Relaxed structures: Hf2SSe3

In Hf2SSe3, one S atom in 4 was replaced by P, As or Br. All runs used one cell of 24 atoms, in which the atoms and the lattice relaxed.

Hf2SSe3 (P2/m), relaxed in r2SCAN+D3(BJ):
{"group": "P2/m", "cell": {"a": 6.157, "b": 3.725, "c": 12.875, "beta": 90.11}, "sites": [["Hf", "1a", 0, 0, 0], ["Hf", "1c", 0, 0, 0.5], ["Hf", "2n", 0.0006, 0.5, 0.7524], ["S", "2m", 0.2241, 0, 0.8339], ["Se", "2m", 0.2554, 0, 0.3333], ["Se", "2n", 0.2533, 0.5, 0.5854], ["Se", "2n", 0.2584, 0.5, 0.0813]]}

Hf2SSe3 (P2/m), relaxed in rVV10:
{"group": "P2/m", "cell": {"a": 6.143, "b": 3.768, "c": 13.017, "beta": 90.1}, "sites": [["Hf", "1a", 0, 0, 0], ["Hf", "1c", 0, 0, 0.5], ["Hf", "2n", 0.0022, 0.5, 0.7525], ["S", "2m", 0.2281, 0, 0.834], ["Se", "2m", 0.2602, 0, 0.333], ["Se", "2n", 0.2592, 0.5, 0.5852], ["Se", "2n", 0.2638, 0.5, 0.0814]]}

Hf2SSe3 (P2/m), relaxed in r2SCAN+D3(BJ)-ATM:
{"group": "P2/m", "cell": {"a": 6.201, "b": 3.73, "c": 12.89, "beta": 90.12}, "sites": [["Hf", "1a", 0, 0, 0], ["Hf", "1c", 0, 0, 0.5], ["Hf", "2n", 0.0001, 0.5, 0.2476], ["S", "2m", 0.2217, 0, 0.8338], ["Se", "2m", 0.254, 0, 0.3334], ["Se", "2n", 0.2513, 0.5, 0.5855], ["Se", "2n", 0.2567, 0.5, 0.0812]]}

Hf2SSe3 (P2/m), relaxed in HSE06+D3(BJ):
{"group": "P2/m", "cell": {"a": 5.926, "b": 3.679, "c": 12.729, "beta": 90.16}, "sites": [["Hf", "1a", 0, 0, 0], ["Hf", "1c", 0, 0, 0.5], ["Hf", "2n", 0.0037, 0.5, 0.7523], ["S", "2m", 0.2379, 0, 0.8345], ["Se", "2m", 0.265, 0, 0.3327], ["Se", "2n", 0.2661, 0.5, 0.5848], ["Se", "2n", 0.2691, 0.5, 0.0823]]}

P substituting for S in Hf2SSe3 (P2/m), 1 in 4, relaxed in r2SCAN+D3(BJ):
24
Lattice="-6.0821 -3.7178 0.0273 6.0821 -3.7178 -0.0273 -0.0583 -3.7178 12.8662" pbc="T T T"
Hf -0.001 -7.436 0.009
Hf -0.016 -3.718 0.048
Se 1.6 -5.588 1.058
Se 1.6 -1.847 1.058
P -1.472 -3.718 2.121
S 4.676 -3.718 2.084
Hf -0.057 -5.545 3.156
Hf -0.057 -1.891 3.156
Se 1.54 -7.436 4.277
Se 1.545 -3.718 4.299
Se -1.588 -5.578 5.349
Se 4.494 -5.575 5.321
Hf -0.015 -7.436 6.407
Hf -0.029 -3.718 6.436
Se 1.537 -5.575 7.529
Se -4.545 -5.578 7.556
Se -1.587 -7.436 8.578
Se -1.591 -3.718 8.584
Hf -0.013 -9.285 9.697
Hf -0.013 -5.586 9.697
S 1.352 -7.436 10.74
S -4.73 -7.436 10.765
Se -1.636 -9.301 11.802
Se -1.636 -5.57 11.802

P substituting for S in Hf2SSe3 (P2/m), 1 in 4, relaxed in rVV10:
24
Lattice="-6.1008 -3.7583 0.0353 6.1008 -3.7583 -0.0353 -0.0749 -3.7583 13.0112" pbc="T T T"
Hf -0.003 -7.517 0.012
Hf -0.026 -3.758 0.056
Se 1.628 -5.649 1.072
Se 1.628 -1.867 1.072
P -1.504 -3.758 2.142
S 4.669 -3.758 2.097
Hf -0.074 -5.599 3.186
Hf -0.074 -1.917 3.186
Se 1.563 -7.517 4.322
Se 1.57 -3.758 4.345
Se -1.626 -5.64 5.409
Se 4.475 -5.635 5.374
Hf -0.018 -7.517 6.472
Hf -0.033 -3.758 6.508
Se 1.564 -5.636 7.617
Se -4.537 -5.639 7.652
Se -1.622 -7.517 8.674
Se -1.626 -3.758 8.679
Hf -0.014 -9.384 9.81
Hf -0.014 -5.649 9.81
S -4.74 -7.517 10.9
S 1.361 -7.517 10.869
Se -1.685 -9.403 11.929
Se -1.685 -5.63 11.929

P substituting for S in Hf2SSe3 (P2/m), 1 in 4, relaxed in r2SCAN+D3(BJ)-ATM:
24
Lattice="-6.1288 -3.721 0.0302 6.1288 -3.721 -0.0302 -0.0648 -3.721 12.8848" pbc="T T T"
Hf 0.001 -7.442 0.008
Hf -0.016 -3.721 0.047
Se 1.6 -5.592 1.06
Se 1.6 -1.85 1.06
P -1.47 -3.721 2.124
S 4.726 -3.721 2.083
Hf -0.055 -5.55 3.16
Hf -0.055 -1.892 3.16
Se 1.54 -7.442 4.287
Se 1.545 -3.721 4.308
Se 4.538 -5.58 5.323
Se -1.591 -5.583 5.354
Hf -0.02 -7.442 6.418
Hf -0.034 -3.721 6.446
Se 1.533 -5.58 7.542
Se -4.596 -5.583 7.572
Se -1.594 -7.442 8.589
Se -1.598 -3.721 8.595
Hf -0.02 -9.293 9.71
Hf -0.02 -5.591 9.71
S -4.785 -7.442 10.783
S 1.343 -7.442 10.755
Se -1.643 -9.309 11.82
Se -1.643 -5.575 11.82

P substituting for S in Hf2SSe3 (P2/m), 1 in 4, relaxed in HSE06+D3(BJ):
24
Lattice="-5.8401 -3.6712 0.024 5.8401 -3.6712 -0.024 -0.0497 -3.6712 12.7353" pbc="T T T"
Hf -5.837 -3.671 0.028
Hf 0.007 -3.671 0.039
Se 1.611 -5.524 1.069
Se 1.611 -1.819 1.069
P -1.499 -3.671 2.082
S 4.411 -3.671 2.057
Hf -0.07 -5.482 3.127
Hf -0.07 -1.86 3.127
Se 1.536 -7.342 4.222
Se 1.534 -3.671 4.246
Se -1.605 -5.511 5.295
Se 4.235 -5.503 5.271
Hf -0.021 -7.342 6.35
Hf -0.036 -3.671 6.372
Se 1.548 -5.504 7.44
Se -4.292 -5.51 7.464
Se -1.579 -7.342 8.504
Se -1.586 -3.671 8.509
Hf 0.01 -9.171 9.596
Hf 0.01 -5.514 9.596
S 1.389 -7.342 10.634
S -4.451 -7.342 10.658
Se -1.621 -9.181 11.68
Se -1.621 -5.504 11.68

As substituting for S in Hf2SSe3 (P2/m), 1 in 4, relaxed in r2SCAN+D3(BJ):
24
Lattice="-6.1071 -3.7198 0.0178 6.1071 -3.7198 -0.0178 -0.0379 -3.7198 12.8867" pbc="T T T"
Hf -6.104 -3.72 0.019
Hf 0.014 -3.72 0.008
Se 1.597 -5.588 1.068
Se 1.597 -1.852 1.068
As -1.589 -3.72 2.113
S 4.707 -3.72 2.096
Hf -0.04 -5.572 3.18
Hf -0.04 -1.868 3.18
Se 1.55 -7.44 4.289
Se 1.544 -3.72 4.296
Se 4.529 -5.576 5.346
Se -1.579 -5.584 5.364
Hf -0.013 -7.44 6.44
Hf -0.02 -3.72 6.452
Se 1.554 -5.578 7.534
Se -4.553 -5.582 7.552
Se -1.57 -7.44 8.602
Se -1.574 -3.72 8.606
Hf 0.014 -9.296 9.703
Hf 0.014 -5.584 9.703
S 1.382 -7.44 10.746
S -4.728 -7.44 10.773
Se -1.607 -9.305 11.818
Se -1.607 -5.574 11.818

As substituting for S in Hf2SSe3 (P2/m), 1 in 4, relaxed in rVV10:
24
Lattice="-6.1188 -3.7621 0.0204 6.1188 -3.7621 -0.0204 -0.0429 -3.7621 13.0299" pbc="T T T"
Hf 0.013 -3.762 0.01
Hf 6.116 -3.762 -0.018
Se 1.628 -5.653 1.079
Se 1.628 -1.872 1.079
As -1.631 -3.762 2.135
S 4.698 -3.762 2.117
Hf -0.046 -5.632 3.212
Hf -0.046 -1.892 3.212
Se 1.577 -7.524 4.335
Se 1.574 -3.762 4.343
Se -1.611 -5.647 5.423
Se 4.508 -5.639 5.403
Hf -0.013 -7.524 6.51
Hf -0.02 -3.762 6.524
Se -4.533 -5.645 7.639
Se 1.586 -5.641 7.619
Se -1.6 -7.524 8.699
Se -1.604 -3.762 8.701
Hf 0.019 -9.401 9.814
Hf 0.019 -5.648 9.814
S -4.724 -7.524 10.898
S 1.399 -7.524 10.87
Se -1.645 -9.41 11.946
Se -1.645 -5.638 11.946

As substituting for S in Hf2SSe3 (P2/m), 1 in 4, relaxed in r2SCAN+D3(BJ)-ATM:
24
Lattice="-6.1461 -3.7246 0.0192 6.1461 -3.7246 -0.0192 -0.0409 -3.7246 12.9043" pbc="T T T"
Hf -6.142 -3.725 0.02
Hf 0.013 -3.725 0.008
Se 1.598 -5.594 1.069
Se 1.598 -1.855 1.069
As -1.588 -3.725 2.117
S 4.749 -3.725 2.097
Hf -0.039 -5.579 3.185
Hf -0.039 -1.87 3.185
Se 1.55 -7.449 4.297
Se 1.544 -3.725 4.304
Se -1.579 -5.591 5.37
Se 4.567 -5.583 5.351
Hf -0.014 -7.449 6.449
Hf -0.022 -3.725 6.46
Se 1.551 -5.585 7.545
Se -4.595 -5.589 7.564
Se -1.574 -7.449 8.613
Se -1.577 -3.725 8.616
Hf 0.009 -9.308 9.716
Hf 0.009 -5.591 9.716
S -4.773 -7.449 10.788
S 1.376 -7.449 10.76
Se -1.61 -9.318 11.835
Se -1.61 -5.581 11.835

As substituting for S in Hf2SSe3 (P2/m), 1 in 4, relaxed in HSE06+D3(BJ):
24
Lattice="-5.8539 -3.6727 0.0274 5.8539 -3.6727 -0.0274 -0.0569 -3.6727 12.7504" pbc="T T T"
Hf 0.032 -3.673 0.006
Hf 5.851 -3.673 -0.024
Se 1.605 -5.526 1.079
Se 1.605 -1.82 1.079
As -1.618 -3.673 2.066
S 4.422 -3.673 2.058
Hf -0.063 -5.504 3.151
Hf -0.063 -1.841 3.151
Se 1.54 -7.345 4.233
Se 1.528 -3.673 4.242
Se -1.604 -5.516 5.308
Se 4.25 -5.502 5.28
Hf -0.025 -7.345 6.371
Hf -0.033 -3.673 6.382
Se 1.551 -5.505 7.447
Se -4.302 -5.513 7.474
Se -1.579 -7.345 8.518
Se -1.585 -3.673 8.517
Hf 0.012 -9.179 9.601
Hf 0.012 -5.512 9.601
S 1.397 -7.345 10.637
S -4.467 -7.345 10.68
Se -1.621 -9.183 11.686
Se -1.621 -5.508 11.686

Br substituting for S in Hf2SSe3 (P2/m), 1 in 4, relaxed in r2SCAN+D3(BJ):
24
Lattice="-6.2048 -3.7177 -0.0068 6.2048 -3.7177 0.0068 0.015 -3.7177 12.8753" pbc="T T T"
Hf -6.203 -3.718 -0.008
Se 1.57 -5.547 1.056
Se 1.57 -1.889 1.056
Br -1.593 -3.718 2.14
S 4.849 -3.718 2.17
Hf 0.075 -5.667 3.258
Hf 0.075 -1.769 3.258
Se 1.646 -7.435 4.343
Se 1.582 -3.718 4.281
Se -1.554 -5.576 5.331
Se 4.651 -5.577 5.337
Hf 0.016 -3.718 6.425
Hf -0.025 -7.435 6.504
Se -4.626 -5.573 7.532
Se 1.578 -5.58 7.538
Se -1.596 -7.435 8.592
Se -1.587 -3.718 8.578
Hf -0.002 -9.324 9.66
Hf -0.002 -5.547 9.66
S -4.807 -7.435 10.724
S 1.429 -7.435 10.688
Se -1.579 -9.285 11.827
Se -1.579 -5.585 11.827
Hf 0.087 -7.435 12.721

Br substituting for S in Hf2SSe3 (P2/m), 1 in 4, relaxed in rVV10:
24
Lattice="-6.1941 -3.764 -0.0081 6.1941 -3.764 0.0081 0.0174 -3.764 13.0193" pbc="T T T"
Hf -6.192 -3.764 -0.008
Se 1.598 -5.614 1.067
Se 1.598 -1.915 1.067
Br -1.62 -3.764 2.163
S 4.82 -3.764 2.195
Hf 0.075 -5.743 3.298
Hf 0.075 -1.785 3.298
Se 1.613 -3.764 4.325
Se 1.675 -7.528 4.394
Se -1.584 -5.644 5.392
Se 4.611 -5.648 5.4
Hf 0.019 -3.764 6.493
Hf -0.032 -7.528 6.587
Se 1.611 -5.651 7.621
Se -4.583 -5.641 7.613
Se -1.627 -7.528 8.693
Se -1.615 -3.764 8.677
Hf 0.006 -9.445 9.767
Hf 0.006 -5.611 9.767
S -4.773 -7.528 10.843
S 1.454 -7.528 10.803
Se -1.607 -9.401 11.958
Se -1.607 -5.655 11.958
Hf 0.094 -7.528 12.851

Br substituting for S in Hf2SSe3 (P2/m), 1 in 4, relaxed in r2SCAN+D3(BJ)-ATM:
24
Lattice="-6.2501 -3.7223 -0.0074 6.2501 -3.7223 0.0074 0.0163 -3.7223 12.8919" pbc="T T T"
Hf -6.247 -3.722 -0.008
Se 1.571 -5.554 1.057
Se 1.571 -1.891 1.057
Br -1.592 -3.722 2.144
S 4.899 -3.722 2.175
Hf 0.078 -5.675 3.263
Hf 0.078 -1.77 3.263
Se 1.65 -7.445 4.349
Se 1.584 -3.722 4.287
Se -1.552 -5.583 5.336
Se 4.698 -5.584 5.344
Hf 0.017 -3.722 6.432
Hf -0.024 -7.445 6.512
Se -4.672 -5.58 7.542
Se 1.578 -5.587 7.549
Se -1.597 -7.445 8.601
Se -1.589 -3.722 8.587
Hf -0.005 -9.336 9.672
Hf -0.005 -5.554 9.672
S -4.856 -7.445 10.736
S 1.426 -7.445 10.7
Se -1.578 -9.297 11.845
Se -1.578 -5.592 11.845
Hf 0.089 -7.445 12.736

Br substituting for S in Hf2SSe3 (P2/m), 1 in 4, relaxed in HSE06+D3(BJ):
24
Lattice="-5.9789 -3.669 -0.0005 5.9789 -3.669 0.0005 0.0014 -3.669 12.706" pbc="T T T"
Se 1.579 -5.474 1.047
Se 1.579 -1.864 1.047
Br -1.604 -3.669 2.107
S 4.591 -3.669 2.131
Hf 0.054 -5.585 3.216
Hf 0.054 -1.753 3.216
Se 1.584 -3.669 4.219
Se 1.639 -7.338 4.282
Se -1.579 -5.503 5.267
Se 4.4 -5.504 5.268
Hf 0.008 -3.669 6.345
Hf -0.027 -7.338 6.414
Se -4.388 -5.5 7.431
Se 1.59 -5.507 7.431
Se -1.608 -7.338 8.485
Se -1.598 -3.669 8.472
Hf 0.004 -9.197 9.532
Hf 0.004 -5.479 9.532
S -4.566 -7.338 10.591
S 1.442 -7.338 10.552
Se -1.603 -9.164 11.664
Se -1.603 -5.512 11.664
Hf 0.064 -7.338 12.564
Hf 0.002 -3.669 12.704
